Relaxed structures: Ba4SeS2Te

A uniaxial stress strained Ba4SeS2Te along [001]. Positive strain is tensile. Indices refer to the conventional cell of the ordered crystal (Pmmm). The atoms and the rest of the lattice relaxed, so that the only stress is the imposed one.

Ba4SeS2Te (Pmmm), relaxed in r2SCAN (our DFT code):
{"group": "Pmmm", "cell": {"a": 4.697, "b": 6.675, "c": 9.419}, "sites": [["Ba", "1a", 0, 0, 0], ["Ba", "1c", 0, 0, 0.5], ["Ba", "2t", 0.5, 0.5, 0.2625], ["S", "2s", 0.5, 0, 0.2541], ["Se", "1g", 0, 0.5, 0.5], ["Te", "1e", 0, 0.5, 0]]}

Ba4SeS2Te (Pmmm), relaxed in N12 (VASP):
{"group": "Pmmm", "cell": {"a": 4.644, "b": 6.603, "c": 9.316}, "sites": [["Ba", "1a", 0, 0, 0], ["Ba", "1c", 0, 0, 0.5], ["Ba", "2t", 0.5, 0.5, 0.2625], ["S", "2s", 0.5, 0, 0.2543], ["Se", "1g", 0, 0.5, 0.5], ["Te", "1e", 0, 0.5, 0]]}

Ba4SeS2Te (Pmmm), relaxed in r2SCAN+D3(BJ)-ATM (our DFT code):
{"group": "Pmmm", "cell": {"a": 4.676, "b": 6.644, "c": 9.376}, "sites": [["Ba", "1a", 0, 0, 0], ["Ba", "1c", 0, 0, 0.5], ["Ba", "2t", 0.5, 0.5, 0.2625], ["S", "2s", 0.5, 0, 0.254], ["Se", "1g", 0, 0.5, 0.5], ["Te", "1e", 0, 0.5, 0]]}

Ba4SeS2Te (Pmmm), +0.5% uniaxial strain along [001], relaxed in r2SCAN (our DFT code):
{"group": "Pmmm", "cell": {"a": 4.686, "b": 6.672, "c": 9.466}, "sites": [["Ba", "1a", 0, 0, 0], ["Ba", "1c", 0, 0, 0.5], ["Ba", "2t", 0.5, 0.5, 0.2625], ["S", "2s", 0.5, 0, 0.2542], ["Se", "1g", 0, 0.5, 0.5], ["Te", "1e", 0, 0.5, 0]]}

Ba4SeS2Te (Pmmm), +0.5% uniaxial strain along [001], relaxed in PBEsol (our DFT code):
{"group": "Pmmm", "cell": {"a": 4.612, "b": 6.571, "c": 9.322}, "sites": [["Ba", "1a", 0, 0, 0], ["Ba", "1c", 0, 0, 0.5], ["Ba", "2t", 0.5, 0.5, 0.2624], ["S", "2s", 0.5, 0, 0.2538], ["Se", "1g", 0, 0.5, 0.5], ["Te", "1e", 0, 0.5, 0]]}

Ba4SeS2Te (Pmmm), +0.5% uniaxial strain along [001], relaxed in N12 (VASP):
{"group": "Pmmm", "cell": {"a": 4.633, "b": 6.6, "c": 9.362}, "sites": [["Ba", "1a", 0, 0, 0], ["Ba", "1c", 0, 0, 0.5], ["Ba", "2t", 0.5, 0.5, 0.2625], ["S", "2s", 0.5, 0, 0.2544], ["Se", "1g", 0, 0.5, 0.5], ["Te", "1e", 0, 0.5, 0]]}

Ba4SeS2Te (Pmmm), +1% uniaxial strain along [001], relaxed in r2SCAN (our DFT code):
{"group": "Pmmm", "cell": {"a": 4.674, "b": 6.669, "c": 9.513}, "sites": [["Ba", "1a", 0, 0, 0], ["Ba", "1c", 0, 0, 0.5], ["Ba", "2t", 0.5, 0.5, 0.2625], ["S", "2s", 0.5, 0, 0.2543], ["Se", "1g", 0, 0.5, 0.5], ["Te", "1e", 0, 0.5, 0]]}

Ba4SeS2Te (Pmmm), +1% uniaxial strain along [001], relaxed in PBEsol (our DFT code):
{"group": "Pmmm", "cell": {"a": 4.6, "b": 6.569, "c": 9.368}, "sites": [["Ba", "1a", 0, 0, 0], ["Ba", "1c", 0, 0, 0.5], ["Ba", "2t", 0.5, 0.5, 0.2624], ["S", "2s", 0.5, 0, 0.2539], ["Se", "1g", 0, 0.5, 0.5], ["Te", "1e", 0, 0.5, 0]]}

Ba4SeS2Te (Pmmm), +1% uniaxial strain along [001], relaxed in N12 (VASP):
{"group": "Pmmm", "cell": {"a": 4.622, "b": 6.597, "c": 9.409}, "sites": [["Ba", "1a", 0, 0, 0], ["Ba", "1c", 0, 0, 0.5], ["Ba", "2t", 0.5, 0.5, 0.2626], ["S", "2s", 0.5, 0, 0.2544], ["Se", "1g", 0, 0.5, 0.5], ["Te", "1e", 0, 0.5, 0]]}

Ba4SeS2Te (Pmmm), +1.5% uniaxial strain along [001], relaxed in r2SCAN (our DFT code):
{"group": "Pmmm", "cell": {"a": 4.663, "b": 6.666, "c": 9.56}, "sites": [["Ba", "1a", 0, 0, 0], ["Ba", "1c", 0, 0, 0.5], ["Ba", "2t", 0.5, 0.5, 0.2625], ["S", "2s", 0.5, 0, 0.2543], ["Se", "1g", 0, 0.5, 0.5], ["Te", "1e", 0, 0.5, 0]]}

Ba4SeS2Te (Pmmm), +1.5% uniaxial strain along [001], relaxed in PBEsol (our DFT code):
{"group": "Pmmm", "cell": {"a": 4.588, "b": 6.566, "c": 9.414}, "sites": [["Ba", "1a", 0, 0, 0], ["Ba", "1c", 0, 0, 0.5], ["Ba", "2t", 0.5, 0.5, 0.2624], ["S", "2s", 0.5, 0, 0.2539], ["Se", "1g", 0, 0.5, 0.5], ["Te", "1e", 0, 0.5, 0]]}

Ba4SeS2Te (Pmmm), +1.5% uniaxial strain along [001], relaxed in N12 (VASP):
{"group": "Pmmm", "cell": {"a": 4.611, "b": 6.593, "c": 9.455}, "sites": [["Ba", "1a", 0, 0, 0], ["Ba", "1c", 0, 0, 0.5], ["Ba", "2t", 0.5, 0.5, 0.2626], ["S", "2s", 0.5, 0, 0.2545], ["Se", "1g", 0, 0.5, 0.5], ["Te", "1e", 0, 0.5, 0]]}

Ba4SeS2Te (Pmmm), +1.5% uniaxial strain along [001], relaxed in r2SCAN+D3(BJ)-ATM (our DFT code):
{"group": "Pmmm", "cell": {"a": 4.64, "b": 6.636, "c": 9.516}, "sites": [["Ba", "1a", 0, 0, 0], ["Ba", "1c", 0, 0, 0.5], ["Ba", "2t", 0.5, 0.5, 0.2625], ["S", "2s", 0.5, 0, 0.2542], ["Se", "1g", 0, 0.5, 0.5], ["Te", "1e", 0, 0.5, 0]]}

Ba4SeS2Te (Pmmm), +1.5% uniaxial strain along [001], other dimensions held, relaxed in r2SCAN (our DFT code):
{"group": "Pmmm", "cell": {"a": 4.697, "b": 6.675, "c": 9.56}, "sites": [["Ba", "1a", 0, 0, 0], ["Ba", "1c", 0, 0, 0.5], ["Ba", "2t", 0.5, 0.5, 0.2625], ["S", "2s", 0.5, 0, 0.2544], ["Se", "1g", 0, 0.5, 0.5], ["Te", "1e", 0, 0.5, 0]]}

Ba4SeS2Te (Pmmm), +1.5% uniaxial strain along [001], other dimensions held, relaxed in PBEsol (our DFT code):
{"group": "Pmmm", "cell": {"a": 4.625, "b": 6.574, "c": 9.414}, "sites": [["Ba", "1a", 0, 0, 0], ["Ba", "1c", 0, 0, 0.5], ["Ba", "2t", 0.5, 0.5, 0.2624], ["S", "2s", 0.5, 0, 0.254], ["Se", "1g", 0, 0.5, 0.5], ["Te", "1e", 0, 0.5, 0]]}

Ba4SeS2Te (Pmmm), +1.5% uniaxial strain along [001], other dimensions held, relaxed in N12 (VASP):
{"group": "Pmmm", "cell": {"a": 4.644, "b": 6.603, "c": 9.455}, "sites": [["Ba", "1a", 0, 0, 0], ["Ba", "1c", 0, 0, 0.5], ["Ba", "2t", 0.5, 0.5, 0.2626], ["S", "2s", 0.5, 0, 0.2546], ["Se", "1g", 0, 0.5, 0.5], ["Te", "1e", 0, 0.5, 0]]}
